Relaxed structures from a DFT study of B on W's site in WO3 (P21/c)

They can include metastable forms and reference structures, such as a clean host or a free molecule. Learned potentials proposed many of the starting structures, and made any amorphous part.

A periodic cell (BO48W15, charge +3), relaxed in r2SCAN:
64
Lattice="0 -10.3897 0 10.5708 0 0.0118 5.0934 -5.1948 7.7434" pbc="T T T"
O 3.891 -6.863 0.059
O 9.143 -6.793 0.054
O 3.851 -1.558 0.072
O 9.225 -1.589 0.111
O 1.329 -8.4 0.152
O 10.786 -8.291 0.73
O 4.922 -5.021 1.609
O 7.893 -10.571 1.745
O 5.109 -10.254 1.68
W 6.576 -9.208 1.668
O 7.55 -5.423 1.74
O 10.305 -5.085 1.667
W 1.247 -4.043 1.677
W 6.289 -3.892 1.658
O 2.403 -5.482 1.809
O 2.4 -10.419 1.94
O 10.837 -7.613 1.902
O 10.724 -2.409 2.049
O 5.485 -7.602 2.079
O 5.407 -2.375 2.114
W 3.772 -11.702 2.185
O 8.094 -8.027 2.218
W 3.918 -6.659 2.237
W 8.95 -6.44 2.164
O 2.741 -2.784 2.194
W 9.074 -1.603 2.221
O 8.006 -2.988 2.309
O 2.884 -8.172 2.492
B 2.207 -9.339 2.747
O 6.461 -9.418 3.816
O 11.886 -9.414 3.812
O 6.326 -4.287 3.752
O 11.704 -4.229 3.816
O 9.223 -11.49 3.895
O 3.902 -11.395 3.909
O 4.025 -6.214 3.923
O 9.171 -6.183 3.887
W 6.388 -3.837 5.436
O 7.548 -12.855 5.52
O 12.862 -12.822 5.506
W 6.545 -9.098 5.538
O 7.587 -7.617 5.535
W 11.812 -3.895 5.538
O 4.873 -13.239 5.636
W 11.694 -8.963 5.618
O 10.167 -8.021 5.578
O 12.866 -7.623 5.596
O 10.193 -13.264 5.659
O 4.923 -8.024 5.679
O 7.928 -10.293 5.946
O 13.195 -10.221 6.043
O 13.238 -5.089 5.951
O 7.885 -4.992 6.038
W 9.188 -11.733 6.087
W 14.367 -11.594 6.064
O 5.304 -10.616 6.052
O 10.6 -10.606 6.071
W 14.512 -6.487 6.126
W 9.059 -6.376 6.092
O 10.589 -5.43 6.075
O 5.36 -5.364 6.174
O 11.784 -14.062 7.699
O 6.494 -8.905 7.711
O 11.657 -8.776 7.682

A periodic cell (BO48W15, charge +3), relaxed in r2SCAN:
64
Lattice="0 -10.3897 0 10.5708 0 0.0118 5.0934 -5.1948 7.7434" pbc="T T T"
O 4.051 -1.541 0.039
O 1.59 -8.744 0.067
O 9.367 -6.803 0.121
O 9.227 -1.527 0.089
O 6.661 -3.45 0.241
B 2.307 -9.089 1.182
O 2.404 -10.378 1.581
W 6.557 -9.195 1.641
W 1.256 -4.018 1.644
O 7.68 -10.647 1.707
O 5.006 -10.137 1.739
O 10.029 -9.76 1.704
O 2.441 -5.385 1.7
O 10.328 -5.085 1.739
O 7.535 -5.398 1.784
O 4.933 -4.915 1.769
O 2.849 -8.094 1.97
O 8.114 -8.031 2.085
O 5.51 -7.523 2.071
W 3.953 -6.607 2.148
W 8.937 -6.399 2.114
O 2.716 -2.683 2.081
O 10.722 -2.378 2.058
W 3.724 -11.591 2.188
W 9.126 -1.524 2.173
W 6.273 -3.835 2.262
O 5.392 -2.27 2.325
O 8.073 -2.927 2.372
O 10.729 -7.961 2.736
O 10.579 -9.228 2.757
O 9.227 -11.351 3.842
O 6.503 -9.314 3.788
O 11.811 -4.123 3.779
O 3.707 -11.319 3.914
O 3.845 -6.331 3.868
O 9.155 -6.266 3.865
O 6.373 -4.238 3.973
O 10.205 -13.183 5.538
O 7.624 -12.774 5.525
W 6.443 -8.971 5.51
W 11.734 -3.784 5.504
O 12.907 -12.787 5.627
O 4.897 -7.998 5.599
O 7.605 -7.58 5.6
O 12.859 -7.648 5.626
O 4.973 -13.238 5.715
O 10.261 -8.101 5.67
O 10.729 -10.547 5.911
O 7.978 -10.186 5.948
O 10.653 -5.417 5.937
O 13.245 -5.031 5.945
W 6.664 -14.213 5.957
W 9.19 -11.528 5.989
O 5.346 -10.606 5.953
W 9.281 -6.588 6.037
O 8.003 -5.017 5.968
W 14.529 -11.748 6.109
W 14.442 -6.377 6.086
O 5.363 -5.394 6.117
O 13.263 -10.226 6.216
W 11.903 -9.009 6.277
O 11.675 -14.064 7.663
O 9.133 -11.891 7.71
O 6.384 -8.875 7.669

A periodic cell (BO48W15, charge +3), relaxed in r2SCAN:
64
Lattice="0 -10.3897 0 10.5708 0 0.0118 5.0934 -5.1948 7.7434" pbc="T T T"
O 4.051 -1.578 0.02
O 1.633 -8.767 0.051
O 9.361 -6.84 0.11
O 9.227 -1.539 0.086
O 6.706 -3.472 0.231
B 2.342 -9.118 1.173
O 2.432 -10.405 1.575
W 6.571 -9.214 1.632
W 1.272 -4.04 1.632
O 7.703 -10.663 1.722
O 5.028 -10.167 1.701
O 10.014 -9.748 1.698
O 2.459 -5.41 1.712
O 10.348 -5.107 1.701
O 4.955 -4.942 1.743
O 7.561 -5.415 1.786
O 2.879 -8.124 1.964
O 5.531 -7.544 2.045
O 10.739 -2.402 2.029
O 8.121 -8.046 2.11
W 3.969 -6.63 2.14
W 8.962 -6.427 2.107
O 2.733 -2.708 2.089
W 3.749 -11.623 2.177
W 6.292 -3.866 2.247
W 9.142 -1.545 2.171
O 5.414 -2.296 2.291
O 8.089 -2.943 2.391
O 10.635 -9.216 2.699
O 10.749 -7.936 2.683
O 9.28 -11.371 3.836
O 6.486 -9.34 3.778
O 11.801 -4.149 3.768
O 3.754 -11.342 3.901
O 3.884 -6.358 3.861
O 9.201 -6.271 3.853
O 6.368 -4.264 3.961
O 10.226 -13.205 5.547
O 7.646 -12.802 5.496
W 6.462 -8.995 5.5
W 11.755 -3.807 5.494
O 12.928 -12.81 5.596
O 4.917 -8.02 5.614
O 12.883 -7.667 5.612
O 7.631 -7.609 5.563
O 4.995 -13.261 5.708
O 10.29 -8.121 5.652
W 6.689 -14.238 5.942
O 10.742 -10.564 5.931
O 7.992 -10.215 5.919
O 10.672 -5.436 5.95
O 13.267 -5.052 5.92
O 8.02 -5.046 5.939
W 9.209 -11.553 5.982
O 5.363 -10.628 5.965
W 9.304 -6.613 6.022
W 14.549 -11.775 6.098
W 14.464 -6.398 6.082
O 5.382 -5.413 6.126
O 13.282 -10.249 6.187
W 11.93 -9.029 6.265
O 11.726 -14.083 7.655
O 9.127 -11.915 7.701
O 6.434 -8.897 7.658

A periodic cell (BO120W39, charge +3), relaxed in r2SCAN:
160
Lattice="5.0934 -10.3897 7.7434 -10.3788 -5.1948 -7.7494 5.4774 -10.3897 -7.7316" pbc="T T T"
O -4.707 -13.157 -12.796
O -4.849 -14.433 -12.74
O -1.039 -16.567 -11.574
O -6.302 -11.428 -11.598
O -0.01 -18.408 -9.87
O -2.613 -18.012 -9.926
W 1.547 -14.217 -9.935
O -0.004 -13.241 -9.89
O -2.634 -12.864 -9.852
O -5.265 -13.274 -9.822
O -4.809 -15.796 -9.493
O -2.289 -15.414 -9.494
O -4.809 -10.644 -9.453
O -7.502 -10.224 -9.49
O -2.223 -10.248 -9.464
W -1.102 -21.975 -9.369
O -2.24 -20.59 -9.394
W -1.083 -16.824 -9.411
O 0.419 -15.811 -9.416
W -6.343 -11.613 -9.402
W -1.059 -11.649 -9.4
W -3.759 -14.155 -9.262
O 1.505 -19.259 -7.768
O 1.465 -14.003 -7.751
O -3.789 -8.813 -7.778
O -1.212 -17.184 -7.694
O -6.413 -11.969 -7.681
O -1.151 -12.013 -7.679
O -6.404 -6.842 -7.701
O -1.141 -22.378 -7.631
O 4.145 -11.946 -7.618
O -3.754 -13.921 -7.538
O 2.636 -21.064 -6.051
W 1.5 -19.672 -6.061
O -0.157 -15.426 -6.067
O -0.058 -10.208 -6.06
W 1.428 -9.194 -6.074
W -3.93 -9.082 -6.056
O -7.889 -5.246 -6.124
O -0.007 -20.763 -6.017
O 2.509 -15.82 -5.991
O 5.167 -15.377 -6.029
W 1.253 -14.319 -6.041
O -2.709 -10.585 -5.99
O 2.602 -10.634 -6.032
O -5.377 -10.183 -6.017
O 4.927 -9.786 -6.006
O -2.743 -15.839 -5.882
O 3.111 -23.726 -5.746
W -1.44 -22.004 -5.602
O -2.332 -18.465 -5.562
O 2.972 -18.443 -5.569
O 0.348 -18.073 -5.621
O 0.329 -12.782 -5.589
O 5.635 -12.728 -5.612
O 3.035 -8.052 -5.575
O -2.299 -8.028 -5.555
O -7.662 -7.92 -5.561
O -4.944 -7.551 -5.607
O 0.407 -7.579 -5.586
W -6.545 -6.522 -5.562
W -1.161 -17.087 -5.538
W 3.934 -16.89 -5.549
W -3.866 -14.488 -5.507
O 2.956 -13.317 -5.472
O -4.914 -12.761 -5.486
W 4.008 -11.91 -5.532
W -6.438 -11.789 -5.507
W -1.31 -11.717 -5.536
W -1.159 -6.62 -5.529
O -2.315 -13.213 -5.445
O 1.419 -19.832 -3.934
O 1.344 -14.63 -3.906
O 6.639 -14.579 -3.905
O -3.913 -9.391 -3.911
O 1.399 -9.391 -3.936
O -3.873 -4.217 -3.914
O 4.017 -21.903 -3.843
O -1.161 -16.68 -3.831
O 4.017 -16.592 -3.826
O -6.521 -11.444 -3.779
O 4.057 -11.39 -3.846
O -1.206 -11.348 -3.823
O -1.211 -6.219 -3.822
O -3.92 -14.631 -3.728
W 1.375 -19.439 -2.218
W 6.63 -19.402 -2.194
O -0.171 -18.46 -2.165
O 5.11 -18.409 -2.158
O -2.784 -18.018 -2.172
O 2.506 -18.026 -2.168
W 1.344 -14.215 -2.196
W 6.592 -14.196 -2.19
O -0.18 -13.214 -2.166
O -2.769 -12.804 -2.157
O 2.504 -12.804 -2.184
W -3.944 -9.014 -2.197
W 1.348 -8.986 -2.227
O -0.197 -8.022 -2.173
O -2.801 -7.62 -2.162
O 2.505 -7.603 -2.184
W 1.333 -3.809 -2.187
O 7.805 -18.012 -2.135
O 5.076 -13.203 -2.14
O -0.198 -2.815 -2.105
O -2.792 -2.428 -2.123
O -5.418 -13.247 -1.927
W -3.879 -14.154 -1.766
O 5.539 -21.024 -1.715
O 8.149 -20.605 -1.676
W -1.213 -16.856 -1.67
O 0.291 -15.829 -1.678
O 5.553 -15.82 -1.692
O -2.37 -15.445 -1.728
O 2.876 -15.41 -1.698
W -1.212 -11.579 -1.682
W 3.999 -11.592 -1.669
O -5.038 -10.627 -1.703
O 0.31 -10.607 -1.707
O -2.41 -10.217 -1.713
O 2.873 -10.183 -1.719
W -1.259 -6.418 -1.653
O 0.262 -5.428 -1.681
O -2.433 -5.032 -1.692
W 4.022 -16.812 -1.65
O -5.012 -15.817 -1.614
O 6.602 -19.198 -0.04
O 1.356 -13.989 -0.046
O 6.541 -13.962 -0.021
O -1.254 -11.99 0.027
O 1.271 -8.772 -0.044
O 1.32 -3.636 -0.035
O 3.968 -17.214 0.059
O -3.654 -14.024 0.096
O 3.946 -11.922 0.053
O -1.346 -6.816 0.057
B -2.887 -14.342 1.213
O 2.425 -15.829 1.699
O -0.235 -15.372 1.672
O 4.96 -15.347 1.713
W 1.293 -14.419 1.658
W 6.323 -14.164 1.711
O -0.282 -10.196 1.738
W 1.138 -9.001 1.686
W 1.217 -4.006 1.68
O 7.554 -15.798 1.797
O 2.331 -10.584 1.751
O 4.973 -10.13 1.818
O 2.405 -5.368 1.77
O 5.429 -12.664 2.135
O 2.777 -8.001 2.145
O 0.136 -7.549 2.135
O 2.826 -13.223 2.198
O 0.26 -12.773 2.174
W -1.262 -11.805 2.172
W 3.71 -11.655 2.226
O 6.413 -14.551 3.83
O 1.212 -9.375 3.822
O 3.817 -11.376 3.959
W 3.841 -11.595 6.115

A periodic cell (BO48W15, atomic moments summing to 0.9 μB), relaxed in r2SCAN:
64
Lattice="0 -10.3897 0 10.5708 0 0.0118 5.0934 -5.1948 7.7434" pbc="T T T"
O 3.9 -6.829 0.032
O 9.173 -1.682 0.034
O 1.557 -8.788 0.089
O 9.21 -6.708 0.121
O 3.944 -1.61 0.053
O 0.89 -9.269 1.118
O 4.874 -5.042 1.628
W 6.379 -4.059 1.558
O 7.996 -10.463 1.677
O 5.247 -10.3 1.732
W 6.556 -9.036 1.697
O 2.294 -5.415 1.737
O 7.573 -5.373 1.676
W 1.197 -3.855 1.679
O 10.224 -4.819 1.752
O 2.649 -10.468 2.022
O 10.77 -2.179 2.038
O 5.368 -7.621 2.094
O 5.491 -2.446 2.116
W 3.96 -11.768 2.25
O 8.034 -7.93 2.238
W 3.733 -6.601 2.175
O 8.006 -2.923 2.221
O 2.785 -2.801 2.185
W 9.025 -1.506 2.192
B 1.924 -9.315 2.328
O 2.731 -8.101 2.308
W 9.235 -6.492 2.293
O 10.726 -7.309 2.395
O 11.786 -9.426 3.647
O 6.523 -9.429 3.831
O 11.731 -4.148 3.828
O 9.11 -11.481 3.906
O 3.854 -6.207 3.883
O 6.343 -4.26 3.853
O 4.038 -11.537 3.988
O 9.011 -6.043 4.006
W 11.672 -9.032 5.433
W 6.455 -9.037 5.54
O 10.16 -8.03 5.476
O 12.836 -7.669 5.49
W 6.39 -3.857 5.55
O 10.161 -13.258 5.627
O 7.534 -12.836 5.56
O 12.867 -12.822 5.594
O 4.876 -8.054 5.55
O 7.56 -7.611 5.58
W 11.735 -3.834 5.559
O 4.864 -13.274 5.776
O 10.596 -10.637 5.943
O 13.197 -10.248 5.943
O 7.928 -10.247 6.025
O 13.205 -5.085 5.996
W 9.092 -11.669 6.053
W 14.398 -11.609 6.137
O 5.336 -10.604 6.091
W 14.401 -6.476 6.069
W 9.087 -6.393 6.08
O 5.318 -5.456 6.11
O 10.618 -5.423 6.071
O 7.895 -5.015 6.118
O 11.596 -8.845 7.581
O 11.734 -13.981 7.705
O 6.405 -8.788 7.693

A periodic cell (BO48W15, atomic moments summing to 0.9 μB), relaxed in r2SCAN:
64
Lattice="0 -10.3897 0 10.5708 0 0.0118 5.0934 -5.1948 7.7434" pbc="T T T"
O 9.032 -6.62 0.046
O 3.831 -1.448 0.039
O 1.655 -8.916 0.108
O 6.672 -3.583 0.12
O 10.139 -10.33 1.451
B 2.02 -8.99 1.518
O 7.569 -10.734 1.633
W 6.559 -9.243 1.614
W 1.225 -4.048 1.615
O 4.955 -10.121 1.705
O 10.872 -7.455 1.744
O 2.457 -5.372 1.665
O 10.275 -5.081 1.695
O 5.023 -4.961 1.685
O 2.354 -10.315 1.912
O 2.995 -8.01 1.898
O 7.554 -5.442 2.014
W 9.305 -11.685 2.089
O 8.156 -8.119 2.075
O 5.596 -7.553 2.123
W 4.083 -6.538 2.123
O 2.65 -2.675 2.087
O 10.675 -2.527 2.141
O 5.33 -2.297 2.128
W 3.678 -11.58 2.163
W 8.976 -6.488 2.166
W 6.395 -3.743 2.3
O 7.97 -2.883 2.267
O 11.325 -8.526 2.38
O 6.535 -9.458 3.776
O 11.827 -4.287 3.79
O 3.863 -11.457 3.914
O 9.184 -11.352 3.852
O 9.271 -6.399 3.9
O 3.914 -6.276 3.861
O 6.225 -4.08 4.031
O 10.211 -13.279 5.489
O 12.882 -12.837 5.524
W 6.562 -9.14 5.502
O 4.901 -8.108 5.505
O 7.557 -7.634 5.545
O 12.78 -7.646 5.509
W 11.859 -3.953 5.51
O 7.557 -12.812 5.633
O 10.118 -8.101 5.729
O 10.738 -10.61 5.845
O 7.942 -5.043 5.814
O 4.888 -13.255 5.938
W 9.267 -11.722 5.903
O 7.983 -10.263 5.944
O 13.206 -10.173 5.872
O 5.321 -10.656 5.997
W 14.5 -6.599 6.01
W 9.098 -6.432 6.032
O 10.621 -5.457 6.004
O 13.252 -5.104 5.96
W 6.453 -14.163 6.07
W 14.343 -11.591 6.054
W 11.696 -8.942 6.143
O 5.341 -5.479 6.158
O 11.68 -14.052 7.634
O 9.236 -11.925 7.645
O 6.362 -8.878 7.635
O 14.262 -7.01 7.702

A periodic cell (BO48W15, charge +2, atomic moments summing to 0.9 μB), relaxed in r2SCAN:
64
Lattice="0 -10.3897 0 10.5708 0 0.0118 5.0934 -5.1948 7.7434" pbc="T T T"
O 1.309 -8.507 0.123
O 3.868 -6.865 0.053
O 9.08 -6.739 0.055
O 3.828 -1.566 0.064
O 9.216 -1.586 0.103
O 10.714 -8.484 0.672
O 4.96 -5.069 1.611
O 7.918 -10.503 1.745
O 5.129 -10.29 1.651
W 6.514 -9.149 1.668
O 10.295 -4.991 1.656
W 1.194 -3.958 1.672
W 6.367 -3.989 1.659
O 2.384 -5.458 1.798
O 7.644 -5.386 1.8
O 10.732 -7.639 1.879
O 2.455 -10.455 1.998
O 10.744 -2.323 2.047
O 5.424 -7.627 2.076
O 5.428 -2.431 2.075
W 3.844 -11.761 2.21
W 3.82 -6.625 2.221
W 9.073 -6.53 2.169
O 2.762 -2.805 2.223
W 9.06 -1.525 2.226
O 8.024 -7.98 2.252
O 8.005 -2.912 2.324
O 2.827 -8.16 2.469
B 2.19 -9.354 2.736
O 6.439 -9.441 3.824
O 11.857 -9.404 3.803
O 6.316 -4.257 3.784
O 11.695 -4.218 3.819
O 3.991 -11.438 3.926
O 9.231 -11.446 3.91
O 3.976 -6.208 3.912
O 9.305 -6.244 3.885
O 7.553 -12.836 5.501
O 12.86 -12.817 5.503
W 6.537 -9.083 5.538
O 7.59 -7.613 5.499
W 11.805 -3.88 5.539
W 6.397 -3.82 5.475
W 11.708 -8.979 5.613
O 10.164 -8.048 5.621
O 12.853 -7.613 5.591
O 10.184 -13.264 5.656
O 4.867 -13.241 5.666
O 4.913 -8.025 5.664
O 7.933 -10.273 5.965
O 13.211 -10.215 5.961
O 13.236 -5.073 5.963
O 7.907 -5.004 5.989
W 9.177 -11.721 6.084
W 14.384 -11.594 6.081
O 5.314 -10.604 6.101
O 10.608 -10.619 6.081
W 14.497 -6.479 6.118
W 9.081 -6.391 6.091
O 10.602 -5.432 6.104
O 5.357 -5.383 6.155
O 11.768 -14.024 7.698
O 6.495 -8.842 7.706
O 11.715 -8.835 7.682

A periodic cell (BO48W15, charge +3), relaxed in HSE06:
64
Lattice="0 -10.3897 0 10.5708 0 0.0118 5.0934 -5.1948 7.7434" pbc="T T T"
O 9.371 -6.783 0.033
O 9.222 -1.404 0.024
O 3.799 -6.745 0.068
O 4.058 -1.556 0.072
O 2.382 -10.195 1.216
O 2.481 -8.967 1.174
O 7.717 -5.46 1.563
W 6.805 -3.929 1.606
W 6.618 -9.045 1.665
O 5.066 -4.88 1.717
W 1.341 -3.803 1.669
O 7.625 -10.62 1.788
O 4.977 -10.193 1.77
O 2.399 -5.351 1.771
O 10.372 -5.079 1.827
O 10.269 -10.052 1.934
O 8.018 -7.976 2.047
O 5.345 -7.582 1.992
O 8.125 -2.825 2.024
O 2.721 -2.622 1.979
O 10.639 -2.394 2.032
W 4.049 -6.276 2.079
W 4.187 -11.771 2.174
W 9.232 -11.587 2.175
O 2.977 -8.415 2.184
W 9.3 -6.461 2.191
O 5.568 -2.442 2.235
O 10.633 -7.763 2.347
B 10.765 -9.063 2.727
O 6.664 -4.327 3.681
O 11.522 -9.39 3.823
O 6.434 -9.243 3.792
O 3.896 -6.234 3.813
O 11.745 -4.011 3.791
O 3.874 -11.517 3.868
O 9.111 -11.478 3.895
O 9.032 -6.217 3.883
W 6.608 -3.985 5.372
W 6.378 -8.954 5.505
O 12.892 -7.673 5.536
W 11.672 -3.759 5.514
O 5.034 -13.241 5.649
O 10.186 -13.127 5.641
O 7.58 -12.892 5.593
W 11.871 -9.111 5.623
O 10.207 -7.981 5.64
O 4.881 -7.936 5.615
O 12.915 -12.847 5.661
O 7.583 -7.624 5.656
O 5.242 -10.543 5.936
O 7.814 -10.267 5.936
O 13.149 -10.307 5.878
O 10.527 -5.339 5.934
O 13.125 -5.076 5.89
W 3.979 -11.809 6.037
W 14.376 -6.345 6.047
O 5.282 -5.3 5.972
W 9.035 -11.574 6.089
O 10.487 -10.538 6.087
W 9.21 -6.55 6.07
O 7.854 -5.067 6.083
O 11.725 -8.808 7.626
O 11.671 -14.091 7.683
O 6.345 -8.872 7.691

A periodic cell (BO48W15, charge +2, net moment 1 μB), relaxed in HSE06:
64
Lattice="0 -10.3897 0 10.5708 0 0.0118 5.0934 -5.1948 7.7434" pbc="T T T"
O 9.319 -6.752 0.022
O 4.05 -1.538 0.041
O 9.2 -1.436 0.018
O 3.813 -6.768 0.05
O 2.776 -9.026 1.231
O 2.535 -10.259 1.599
W 6.56 -8.91 1.644
O 7.721 -5.448 1.635
W 6.731 -3.952 1.602
O 5.055 -4.979 1.703
W 1.261 -3.698 1.664
O 7.633 -10.594 1.774
O 5.107 -10.211 1.786
O 2.388 -5.337 1.778
O 10.395 -5.106 1.794
O 10.282 -10.105 1.914
O 5.416 -7.557 1.968
O 8.04 -2.808 2.036
O 2.674 -2.589 1.999
O 10.574 -2.436 2.009
O 8.077 -7.995 2.052
W 3.892 -6.295 2.09
O 5.443 -2.484 2.11
W 4.127 -11.684 2.152
W 9.106 -11.537 2.165
W 9.322 -6.485 2.178
O 2.957 -8.221 2.272
O 10.659 -7.793 2.288
B 10.806 -9.096 2.666
O 6.581 -4.286 3.701
O 11.489 -9.397 3.82
O 6.464 -9.238 3.794
O 3.882 -6.255 3.831
O 11.741 -4.031 3.78
O 3.939 -11.522 3.878
O 9.07 -11.467 3.895
O 9.091 -6.229 3.88
W 6.59 -3.982 5.399
W 6.4 -8.956 5.505
O 12.885 -7.68 5.532
W 11.682 -3.764 5.502
O 10.188 -13.138 5.613
O 7.571 -12.888 5.592
O 12.923 -12.847 5.617
W 11.858 -9.122 5.599
O 4.888 -7.951 5.61
O 10.212 -7.995 5.645
O 7.593 -7.617 5.638
O 5.024 -13.253 5.708
O 13.157 -10.313 5.837
O 5.259 -10.548 5.948
O 10.553 -5.342 5.936
O 13.14 -5.078 5.882
W 3.974 -11.792 6.028
O 7.827 -10.264 5.95
W 14.378 -6.367 6.045
O 5.286 -5.325 5.992
O 7.865 -5.07 6.045
W 9.04 -11.589 6.082
O 10.498 -10.562 6.074
W 9.22 -6.544 6.055
O 11.729 -8.867 7.611
O 11.692 -14.046 7.652
O 6.355 -8.846 7.678

A periodic cell (BO48W15, charge +1), relaxed in HSE06:
64
Lattice="0 -10.3897 0 10.5708 0 0.0118 5.0934 -5.1948 7.7434" pbc="T T T"
O 3.854 -6.727 0.046
O 9.204 -6.746 0.014
O 3.933 -1.543 0.016
O 9.175 -1.464 0.03
O 2.909 -9.048 1.18
W 6.456 -9.044 1.621
W 1.157 -3.863 1.641
W 6.622 -3.928 1.578
O 5.158 -10.273 1.67
O 7.786 -5.327 1.702
O 10.425 -5.14 1.688
O 5.134 -5.046 1.659
O 7.739 -10.486 1.81
O 2.666 -10.26 1.756
O 2.491 -5.264 1.807
O 10.335 -10.163 1.901
O 5.464 -7.562 2.003
O 5.391 -2.465 1.993
O 10.601 -2.454 2.023
W 3.898 -6.41 2.146
O 7.983 -2.728 2.08
O 2.635 -2.605 2.09
W 3.943 -11.748 2.161
W 9.119 -11.613 2.193
O 2.954 -8.082 2.2
O 8.027 -7.935 2.152
O 10.644 -7.809 2.179
W 9.205 -6.585 2.181
B 10.822 -9.105 2.58
O 6.487 -4.197 3.725
O 6.394 -9.292 3.805
O 11.487 -9.323 3.79
O 11.683 -4.095 3.798
O 4.003 -11.525 3.894
O 9.107 -11.484 3.924
O 3.936 -6.221 3.875
O 9.175 -6.226 3.883
W 6.567 -3.948 5.42
O 12.921 -12.848 5.545
W 6.414 -8.967 5.509
O 12.906 -7.659 5.5
W 11.691 -3.775 5.51
O 10.193 -13.143 5.642
O 7.573 -12.879 5.636
W 11.857 -9.088 5.558
O 4.906 -7.934 5.644
O 7.608 -7.63 5.552
O 10.225 -7.986 5.675
O 5.008 -13.233 5.763
O 13.148 -10.305 5.783
O 7.826 -10.264 5.938
O 13.144 -5.074 5.901
W 14.516 -11.765 6.043
O 5.239 -10.534 6.008
O 10.514 -10.54 6.047
W 9.208 -6.53 6.049
O 10.55 -5.339 6.001
O 7.861 -5.081 5.966
W 9.07 -11.582 6.082
W 14.396 -6.363 6.071
O 5.291 -5.302 6.067
O 11.729 -14.02 7.647
O 11.777 -8.86 7.584
O 6.4 -8.839 7.67

A periodic cell (BO48W15, net moment 1 μB), relaxed in HSE06:
64
Lattice="0 -10.3897 0 10.5708 0 0.0118 5.0934 -5.1948 7.7434" pbc="T T T"
O 3.948 -6.697 0.075
O 1.783 -9.631 1.469
W 6.697 -4.007 1.501
W 6.466 -9.131 1.642
O 5.182 -4.915 1.559
W 1.253 -3.946 1.645
O 4.912 -10.118 1.684
O 10.436 -5.121 1.676
O 7.588 -10.556 1.788
O 7.83 -5.371 1.808
O 2.528 -5.234 1.784
O 5.497 -2.378 1.804
O 10.116 -10.117 1.93
O 10.723 -7.817 1.895
O 2.243 -10.628 2.125
O 8.07 -7.992 2.095
O 5.536 -7.519 2.087
W 9.289 -6.678 2.125
O 2.77 -2.7 2.093
O 8.021 -2.728 2.086
O 10.673 -2.408 2.072
W 4.044 -1.421 2.116
W 9.189 -11.697 2.22
B 11.055 -9.151 2.289
W 3.964 -6.501 2.268
O 2.915 -7.803 2.464
O 11.433 -9.187 3.722
O 6.407 -4.032 3.706
O 6.404 -9.326 3.822
O 9.358 -6.412 3.846
O 11.7 -4.112 3.813
O 4.137 -11.602 3.854
O 9.096 -11.527 3.949
O 4.12 -6 3.97
O 12.935 -7.607 5.432
W 6.548 -3.898 5.406
O 12.9 -12.821 5.534
W 6.44 -8.967 5.522
W 11.873 -9.029 5.451
O 7.646 -7.637 5.523
W 11.705 -3.768 5.521
O 10.187 -13.164 5.649
O 13.193 -10.28 5.591
O 4.952 -7.908 5.635
O 7.562 -12.864 5.734
O 7.913 -5.076 5.737
O 4.98 -13.209 5.789
O 10.263 -7.988 5.826
O 13.184 -5.025 5.943
W 14.5 -11.705 5.993
O 5.267 -10.518 6.016
O 10.575 -10.544 5.989
O 7.871 -10.248 5.97
W 9.208 -6.504 6.026
O 10.578 -5.353 6
W 9.121 -11.566 6.112
W 14.45 -6.311 6.055
O 5.371 -5.263 6.184
O 11.993 -8.954 7.518
O 11.681 -14.03 7.67
O 14.225 -11.853 7.705
O 6.428 -8.81 7.678
O 14.286 -6.674 7.749
O 8.896 -6.596 7.741

A periodic cell (BO48W15, charge -1), relaxed in HSE06:
64
Lattice="0 -10.3897 0 10.5708 0 0.0118 5.0934 -5.1948 7.7434" pbc="T T T"
O 9.202 -1.508 0.01
O 3.96 -6.727 0.085
O 1.742 -9.521 1.353
W 6.619 -3.93 1.514
W 6.49 -9.128 1.627
O 5.144 -4.909 1.58
W 1.291 -3.961 1.647
O 4.993 -10.135 1.655
O 10.435 -5.129 1.659
O 7.646 -10.517 1.77
O 2.504 -5.316 1.774
O 7.801 -5.288 1.78
O 5.373 -2.348 1.845
O 2.43 -10.553 1.932
O 10.69 -7.824 1.944
O 10.149 -10.151 1.979
W 3.883 -11.718 2.132
O 8.05 -7.943 2.105
O 5.548 -7.512 2.091
W 9.281 -6.638 2.118
O 2.71 -2.76 2.137
O 7.951 -2.668 2.103
O 10.633 -2.464 2.087
W 9.201 -11.703 2.24
B 11.149 -9.18 2.22
W 3.978 -6.52 2.301
O 2.974 -7.833 2.591
O 11.525 -9.239 3.708
O 6.391 -4.026 3.742
O 6.414 -9.35 3.821
O 9.325 -6.335 3.84
O 11.693 -4.166 3.828
O 4.057 -11.567 3.884
O 9.089 -11.548 3.977
O 4.147 -5.97 3.991
W 11.846 -9.005 5.442
O 12.946 -7.606 5.427
W 6.512 -3.881 5.439
O 12.899 -12.836 5.514
W 6.446 -8.986 5.518
O 7.645 -7.654 5.498
W 11.708 -3.786 5.528
O 10.194 -13.173 5.649
O 4.958 -7.922 5.63
O 13.176 -10.275 5.692
O 10.252 -7.985 5.718
O 4.966 -13.212 5.792
O 7.568 -12.875 5.766
O 7.9 -5.083 5.768
W 14.466 -11.677 5.987
O 5.266 -10.527 6.016
O 10.569 -10.541 5.995
O 7.869 -10.265 5.985
W 9.181 -6.482 6.006
O 10.579 -5.358 6.029
O 13.187 -5.039 5.964
W 9.127 -11.582 6.122
W 14.456 -6.326 6.061
O 5.37 -5.276 6.211
O 11.899 -8.87 7.525
O 11.708 -14.006 7.652
O 14.218 -11.865 7.705
O 6.445 -8.818 7.677
O 8.899 -6.664 7.708
